Relaxed structures: MgCdSe2

The Mg and Cd atoms of MgCdSe2 were arranged in different patterns on the sites that they share. All patterns used one cell of 16 atoms with 8 of these sites, and the atoms and the lattice relaxed.

MgCdSe2 (Fdd2), relaxed in PBEsol (VASP):
{"group": "Fdd2", "cell": {"a": 8.487, "b": 8.489, "c": 12.055}, "sites": [["Cd", "8a", 0, 0, 0.75], ["Mg", "8a", 0, 0, 0.25], ["Se", "16b", 0.0051, 0.2551, 0.625]]}

MgCdSe2 (Aem2), relaxed in PBEsol (VASP):
{"group": "Aem2", "cell": {"a": 8.488, "b": 8.503, "c": 12.037}, "sites": [["Cd", "4b", 0.5, 0, 0.4991], ["Cd", "4c", 0.2449, 0.25, 0.7501], ["Mg", "4a", 0, 0, 0.0011], ["Mg", "4c", 0.2487, 0.25, 0.25], ["Se", "4c", 0.0071, 0.25, 0.1213], ["Se", "4c", 0.4969, 0.25, 0.1284], ["Se", "8d", 0.2442, 0.0052, 0.375]]}

MgCdSe2 (Amm2), relaxed in PBEsol (VASP):
{"group": "Amm2", "cell": {"a": 8.504, "b": 8.504, "c": 12.021}, "sites": [["Cd", "4c", 0.2463, 0, 0.501], ["Cd", "4e", 0.5, 0.2485, 0.749], ["Mg", "4c", 0.2475, 0, 0.999], ["Mg", "4d", 0, 0.2478, 0.751], ["Se", "2a", 0, 0, 0.3684], ["Se", "2a", 0, 0, 0.8744], ["Se", "2b", 0.5, 0, 0.3765], ["Se", "2b", 0.5, 0, 0.8805], ["Se", "8f", 0.2442, 0.2449, 0.1251]]}

MgCdSe2 (Pmn21), relaxed in PBEsol (VASP):
{"group": "Pmn2_1", "cell": {"a": 4.259, "b": 8.487, "c": 6.009}, "sites": [["Cd", "2a", 0, 0.129, 0.9984], ["Mg", "2a", 0, 0.6226, 0.0024], ["Se", "2a", 0, 0.3817, 0.7425], ["Se", "2a", 0, 0.8701, 0.7567]]}
